Relaxed structures: CaZn7O12

In CaZn7O12, every Zn atom was replaced by V, Cr or Fe. Each began in the structure of CaZn7O12, and the atoms and the lattice relaxed within its symmetry.

CaZn7O12 (Im-3), relaxed in WC (Quantum ESPRESSO):
{"group": "Im-3", "cell": {"a": 7.418}, "sites": [["Ca", "2a", 0, 0, 0], ["O", "24g", 0, 0.3103, 0.1711], ["Zn", "6b", 0, 0, 0.5], ["Zn", "8c", 0.25, 0.25, 0.25]]}

CaZn7O12 (Im-3), relaxed in optPBE-vdW (VASP):
{"group": "Im-3", "cell": {"a": 7.563}, "sites": [["Ca", "2a", 0, 0, 0], ["O", "24g", 0, 0.3095, 0.1699], ["Zn", "6b", 0, 0, 0.5], ["Zn", "8c", 0.25, 0.25, 0.25]]}

CaFe7O12 (Im-3), spin-polarized, not the ground state, unstable to distortion according to a learned potential, relaxed in WC (Quantum ESPRESSO):
{"group": "Im-3", "cell": {"a": 7.102}, "sites": [["Ca", "2a", 0, 0, 0], ["Fe", "6b", 0, 0, 0.5], ["Fe", "8c", 0.25, 0.25, 0.25], ["O", "24g", 0, 0.3097, 0.1795]]}

CaFe7O12 (Im-3), spin-polarized, not the ground state, unstable to distortion according to a learned potential, relaxed in optPBE-vdW (VASP):
{"group": "Im-3", "cell": {"a": 7.217}, "sites": [["Ca", "2a", 0, 0, 0], ["Fe", "6b", 0, 0, 0.5], ["Fe", "8c", 0.25, 0.25, 0.25], ["O", "24g", 0, 0.3095, 0.179]]}

CaFe7O12 (Im-3), held on the lattice of CaZn7O12, spin-polarized, relaxed in PBEsol (VASP):
{"group": "Im-3", "cell": {"a": 7.426}, "sites": [["Ca", "2a", 0, 0, 0], ["Fe", "6b", 0, 0, 0.5], ["Fe", "8c", 0.25, 0.25, 0.25], ["O", "24g", 0, 0.3126, 0.1753]]}
